Relaxed structures: TiSe2

In TiSe2, one Ti atom in 9 was replaced by Si, Y or Er. All runs used one cell of 27 atoms, in which the atoms and the lattice relaxed.

Si substituting for Ti in TiSe2 (P-3m1), 1 in 9, relaxed in r2SCAN+D3(BJ):
{"group": "R-3m", "cell": {"a": 10.629, "c": 18.13}, "sites": [["Se", "18h", 0.1083, 0.2165, 0.9202], ["Se", "18h", 0.1106, 0.2213, 0.5828], ["Se", "18h", 0.1109, 0.2217, 0.2487], ["Si", "3a", 0, 0, 0], ["Ti", "6c", 0, 0, 0.3343], ["Ti", "18f", 0, 0.337, 0]]}

Si substituting for Ti in TiSe2 (P-3m1), 1 in 9, relaxed in rVV10:
{"group": "R-3m", "cell": {"a": 10.797, "c": 18.078}, "sites": [["Se", "18h", 0.1096, 0.2192, 0.9189], ["Se", "18h", 0.1105, 0.221, 0.5813], ["Se", "18h", 0.1106, 0.2212, 0.2469], ["Si", "3a", 0, 0, 0], ["Ti", "6c", 0, 0, 0.3341], ["Ti", "18f", 0, 0.338, 0]]}

Si substituting for Ti in TiSe2 (P-3m1), 1 in 9, relaxed in r2SCAN+rVV10:
{"group": "R-3m", "cell": {"a": 10.65, "c": 18.231}, "sites": [["Se", "18h", 0.1083, 0.2166, 0.9205], ["Se", "18h", 0.1106, 0.2213, 0.5832], ["Se", "18h", 0.1108, 0.2217, 0.2491], ["Si", "3a", 0, 0, 0], ["Ti", "6c", 0, 0, 0.3343], ["Ti", "18f", 0, 0.337, 0]]}

Y substituting for Ti in TiSe2 (P-3m1), 1 in 9, relaxed in r2SCAN+D3(BJ):
{"group": "R-3m", "cell": {"a": 10.809, "c": 18.004}, "sites": [["Se", "18h", 0.0904, 0.5452, 0.5805], ["Se", "18h", 0.11, 0.2201, 0.2505], ["Se", "18h", 0.1109, 0.2219, 0.5827], ["Ti", "6c", 0, 0, 0.335], ["Ti", "18f", 0, 0.336, 0], ["Y", "3a", 0, 0, 0]]}

Y substituting for Ti in TiSe2 (P-3m1), 1 in 9, relaxed in rVV10:
{"group": "R-3m", "cell": {"a": 10.946, "c": 18.131}, "sites": [["Se", "18h", 0.0909, 0.5454, 0.5796], ["Se", "18h", 0.1101, 0.2201, 0.2495], ["Se", "18h", 0.1109, 0.2219, 0.5818], ["Ti", "6c", 0, 0, 0.3349], ["Ti", "18f", 0, 0.336, 0], ["Y", "3a", 0, 0, 0]]}

Y substituting for Ti in TiSe2 (P-3m1), 1 in 9, relaxed in r2SCAN+rVV10:
{"group": "R-3m", "cell": {"a": 10.829, "c": 18.096}, "sites": [["Se", "18h", 0.0904, 0.5452, 0.5808], ["Se", "18h", 0.11, 0.2201, 0.2509], ["Se", "18h", 0.1109, 0.2219, 0.5831], ["Ti", "6c", 0, 0, 0.335], ["Ti", "18f", 0, 0.3359, 0], ["Y", "3a", 0, 0, 0]]}
